Al2B4N3Sb3 (P3m1)

This crystal was modelled from Al2B4N3P3 (P3m1; itself made from BN by substitution) by replacing P by Sb.

rev-vdW-DF2: plane-wave DFT (Quantum ESPRESSO), gave the structure

Computing times, on virtual CPUs of a shared server
Method | k-points | One run
rev-vdW-DF2 (Quantum ESPRESSO) | 11×11×2 | 86 s on 6 CPUs
r2SCAN (VASP) | 11×11×2 | not given
One run is the wall time to compute the 12-atom cell from scratch, at fixed geometry with those k-points, plus any analysis of its bands, orbitals and charges, which differs between methods.

An atom moved by 1.9 Å as the cell relaxed, so its bonds may not be those that it was built with. A machine-learned potential finds that this structure, once disturbed, distorts and gains at least 401 meV per atom. The density of states is a broadened average over interpolated bands, and can be 20% or more from the value at the Fermi level itself.

data_Al2B4N3Sb3
_symmetry_space_group_name_H-M 'P3m1'
_symmetry_Int_Tables_number 156
_cell_length_a 3.043
_cell_length_b 3.043
_cell_length_c 20.769
_cell_angle_alpha 90
_cell_angle_beta 90
_cell_angle_gamma 120
loop_
_atom_site_label
_atom_site_fract_x
_atom_site_fract_y
_atom_site_fract_z
B1 0.3333 0.6667 0.1626
B2 0 0 0.4056
B3 0.3333 0.6667 0.552
B4 0 0 0.6536
N1 0.3333 0.6667 0.0201
N2 0.6667 0.3333 0.1627
N3 0.3333 0.6667 0.6237
Al1 0 0 0.0204
Al2 0.3333 0.6667 0.7364
Sb1 0.3333 0.6667 0.3261
Sb2 0.6667 0.3333 0.4825
Sb3 0.6667 0.3333 0.8543

In rev-vdW-DF2 it is unstable against its elements.

Property | rev-vdW-DF2
Formation energy (eV/atom) | 0.423
Volume per atom (Å³) | 13.88
Density of states within 0.4 eV of E_F (states/eV per atom) | 0.26

It has no band gap in rev-vdW-DF2, and the states at the Fermi level are mainly Sb p and B p.